Relaxed structures: Ti12PtIn3

One point defect at a time was put into Ti12PtIn3: Ti vacancy (site 1 of 5); Ti vacancy (site 2 of 5); Ti vacancy (site 4 of 5). The perfect cell has 32 atoms. Its lattice was held, and the atoms relaxed.

A neutral Ti vacancy (site 1 of 5) in Ti12PtIn3 (P4/mmm), 32-atom cell, relaxed in r2SCAN:
{"group": "I4/mmm", "cell": {"a": 5.827, "c": 32.906}, "sites": [["In", "4d", 0, 0.5, 0.25], ["In", "8g", 0, 0.5, 0.1191], ["Pt", "4c", 0, 0.5, 0], ["Ti", "2b", 0, 0, 0.5], ["Ti", "4e", 0, 0, 0.1197], ["Ti", "4e", 0, 0, 0.2475], ["Ti", "4e", 0, 0, 0.3857], ["Ti", "16m", 0.2447, 0.2447, 0.0536], ["Ti", "16m", 0.2458, 0.2458, 0.3147]]}

A neutral Ti vacancy (site 1 of 5) in Ti12PtIn3 (P4/mmm), 32-atom cell, relaxed in PBEsol:
{"group": "I4/mmm", "cell": {"a": 5.774, "c": 32.537}, "sites": [["In", "4d", 0, 0.5, 0.25], ["In", "8g", 0, 0.5, 0.1193], ["Pt", "4c", 0, 0.5, 0], ["Ti", "2b", 0, 0, 0.5], ["Ti", "4e", 0, 0, 0.1201], ["Ti", "4e", 0, 0, 0.2475], ["Ti", "4e", 0, 0, 0.3854], ["Ti", "16m", 0.2441, 0.2441, 0.0537], ["Ti", "16m", 0.2457, 0.2457, 0.3144]]}

A neutral Ti vacancy (site 2 of 5) in Ti12PtIn3 (P4/mmm), 32-atom cell, relaxed in r2SCAN:
{"group": "I4/mmm", "cell": {"a": 5.827, "c": 32.906}, "sites": [["In", "4c", 0, 0.5, 0], ["In", "8g", 0, 0.5, 0.1286], ["Pt", "4d", 0, 0.5, 0.25], ["Ti", "2a", 0, 0, 0], ["Ti", "4e", 0, 0, 0.132], ["Ti", "4e", 0, 0, 0.243], ["Ti", "4e", 0, 0, 0.3738], ["Ti", "16m", 0.2382, 0.2382, 0.307], ["Ti", "16m", 0.24, 0.24, 0.0647]]}

A neutral Ti vacancy (site 2 of 5) in Ti12PtIn3 (P4/mmm), 32-atom cell, relaxed in PBEsol:
{"group": "I4/mmm", "cell": {"a": 5.774, "c": 32.537}, "sites": [["In", "4c", 0, 0.5, 0], ["In", "8g", 0, 0.5, 0.1283], ["Pt", "4d", 0, 0.5, 0.25], ["Ti", "2a", 0, 0, 0], ["Ti", "4e", 0, 0, 0.1315], ["Ti", "4e", 0, 0, 0.2436], ["Ti", "4e", 0, 0, 0.3739], ["Ti", "16m", 0.2395, 0.2395, 0.3073], ["Ti", "16m", 0.2412, 0.2412, 0.0644]]}

A neutral Ti vacancy (site 4 of 5) in Ti12PtIn3 (P4/mmm), 32-atom cell, relaxed in r2SCAN:
31
Lattice="4.1204 4.1204 0 4.1204 -4.1204 0 -4.1204 0 -16.4531" pbc="T T T"
Ti 0 -3.723 -16.36
Ti 0 -0.397 -16.36
Pt -1.993 2.06 -16.368
Pt 1.993 2.06 -16.368
Ti -2.06 0 -14.575
Ti 2.06 0 -14.575
Ti 0 2.06 -14.622
In 2.006 -2.06 -12.5
Ti 4.12 -0.073 -12.468
Ti 0 0.073 -12.468
In 2.115 2.06 -12.5
Ti -2.06 0 -10.38
Ti 2.06 0 -10.38
Ti 0 2.06 -10.375
Ti 0 -2.06 -10.308
In 2.088 -2.06 -8.252
In 2.033 2.06 -8.252
Ti 0 -0.033 -8.24
Ti 4.12 0.033 -8.24
Ti 4.12 2.06 -6.201
Ti 4.12 -2.06 -6.086
Ti 2.06 0 -6.142
Ti 6.181 0 -6.142
In 1.984 -2.06 -3.997
Ti 0 0.05 -3.995
Ti 4.12 -0.05 -3.995
In 2.136 2.06 -3.997
Ti 4.12 -2.06 -2.073
Ti 2.06 0 -1.853
Ti 6.181 0 -1.853
Ti 4.12 2.06 -1.694

A neutral Ti vacancy (site 4 of 5) in Ti12PtIn3 (P4/mmm), 32-atom cell, relaxed in PBEsol:
31
Lattice="4.0828 4.0828 0 4.0828 -4.0828 0 -4.0828 0 -16.2687" pbc="T T T"
Ti 0 -3.701 -16.163
Ti 0 -0.382 -16.163
Pt -1.963 2.041 -16.194
Pt 1.963 2.041 -16.194
Ti -2.041 0 -14.41
Ti 2.041 0 -14.41
Ti 0 2.041 -14.434
In 1.973 -2.041 -12.36
In 2.11 2.041 -12.36
Ti 4.083 -0.078 -12.339
Ti 0 0.078 -12.339
Ti -2.041 0 -10.258
Ti 2.041 0 -10.258
Ti 0 2.041 -10.267
Ti 0 -2.041 -10.183
In 2.076 -2.041 -8.16
Ti 0 -0.038 -8.152
Ti 4.083 0.038 -8.152
In 2.007 2.041 -8.16
Ti 2.041 0 -6.074
Ti 6.124 0 -6.074
Ti 4.083 2.041 -6.138
Ti 4.083 -2.041 -6.015
In 1.958 -2.041 -3.952
Ti 4.083 -0.06 -3.961
Ti 0 0.06 -3.961
In 2.125 2.041 -3.952
Ti 4.083 -2.041 -2.042
Ti 2.041 0 -1.83
Ti 6.124 0 -1.83
Ti 4.083 2.041 -1.678
